In2AlGa5O12 (P1)

In2AlGa5O12 was modelled from InGa3O6 (Cm; itself made from Ga2O3 by substitution) by replacing 16.7% of the Ga by Al in an ordered pattern.

VASP relaxed the cell in PBE, with PBE PAW potentials (O, Al, Ga_d, In_d), a 520 eV cutoff, Gaussian smearing of 0.02 eV. That geometry also served for the hybrid HSE06@PBE (GPAW).

Computing times, on virtual CPUs of a shared server
Method | k-points | One run
PBE (VASP) | 4×3×4 | not given
HSE06@PBE (GPAW) | 2×2×2 | 2.6 min on 4 CPUs
One run is the wall time to compute the 20-atom cell from scratch, at fixed geometry with those k-points, plus any analysis of its bands, orbitals and charges, which differs between methods.

Triclinic, P1 (No. 1), with a = 6.312 Å, b = 6.540 Å, c = 6.774 Å, α = 94.7°, β = 117.7°, γ = 104.0°
O (0.361, 0.966, 0.240), (0.868, 0.965, 0.252), (0.124, 0.011, 0.741), (0.618, 0.003, 0.737), (0.387, 0.364, 0.589), (0.880, 0.356, 0.585), (0.152, 0.667, 0.451), (0.632, 0.668, 0.451), (0.373, 0.687, 0.883), (0.854, 0.689, 0.883), (0.125, 0.333, 0.088), (0.631, 0.335, 0.091)
Al (0.516, 0.692, 0.687)
Ga (0.022, 0.692, 0.697), (0.442, 0.174, 0.793), (0.936, 0.168, 0.792), (0.050, 0.803, 0.199), (0.551, 0.804, 0.199)
In (0.990, 0.311, 0.322), (0.486, 0.312, 0.319)

At 0 K, the machine-learned potential MACE-MPA-0+D3(BJ) finds no imaginary vibration at the zone centre.

Property | Method and value
Band gap (eV) | PBE gives 1.83, HSE06@PBE gives 3.50
Formation energy (eV/atom) | PBE gives −1.897
Volume per atom (Å³) | PBE gives 11.70

In PBE the gap is indirect; the valence edge is mainly O p; the conduction edge is mainly Ga s and O s.